Cr7MoN8 (Cm)

Cr7MoN8 was built from MoN (P63mc) by replacing 87.5% of the Mo by Cr in an ordered pattern.

How was it computed?
Quantum ESPRESSO relaxed the cell in PBE, with GBRV 1.5 ultrasoft PBE pseudopotentials, cutoffs of 40 Ry for the orbitals and 320 Ry for the density, and Gaussian smearing of 0.1 eV. That geometry also served for LAK (VASP). A copy was also relaxed with the machine-learned potential MACE-MPA-0.

Computing times, on virtual CPUs of a shared server
Method | k-points | One run
PBE (Quantum ESPRESSO) | 7×7×6 | 3.5 min on 16 CPUs
LAK (VASP) | 7×7×6 | not given
MACE-MPA-0 | n/a | under 1 s on 1 CPU
One run is the wall time to compute the 16-atom cell from scratch, at fixed geometry with those k-points, plus any analysis of its bands, orbitals and charges, which differs between methods.

The density of states is a broadened average over interpolated bands, and can be 20% or more from the value at the Fermi level itself. The properties listed below are for a state without spin. Of similar compositions that were left so, about one in seven turned out to have a magnetic state that lies lower, so the missing moment may come from the set-up. The k-mesh alone can make changes of about 3% in the density of states, so its trend here is hardly resolved.

Where are the atoms?
The crystal is monoclinic (Cm). Its primitive cell in extended XYZ format, in Å:
16
Lattice="2.741 -4.7516 0 -5.4855 -0.0013 0 0.005 -0.0029 -5.181" pbc="T T T"
N 1.372 -3.961 -3.888
N -2.764 -3.185 -1.294
N -1.368 -0.766 -1.294
N -1.363 -3.997 -3.813
N 0.036 -1.574 -3.813
N -4.127 -0.786 -1.287
N 0.026 -3.184 -1.209
N -2.762 -1.574 -3.722
Cr -1.244 -2.451 -2.563
Cr -2.792 -0.109 -5.147
Cr -4.046 -2.28 -5.147
Cr 1.286 -2.477 -2.56
Cr 0.043 -4.629 -2.56
Cr 2.648 -4.698 -2.513
Cr -5.398 -0.052 -5.097
Mo -1.455 -2.329 -5.146

What does the calculation predict?
Method | Formation energy (eV/atom) | Volume per atom (Å³) | Density of states within 0.4 eV of E_F (states/eV per atom)
PBE | −0.498 | 8.44 | 0.63
MACE-MPA-0 | −0.460 | 8.49 | n/a
LAK | n/a | n/a | 0.55

It has no band gap in PBE, and the states at the Fermi level are mainly Cr d.

What is known of its stability?
At 0 K, MACE-MPA-0 finds it unstable, with imaginary vibration at the zone centre (down to 36i cm⁻¹).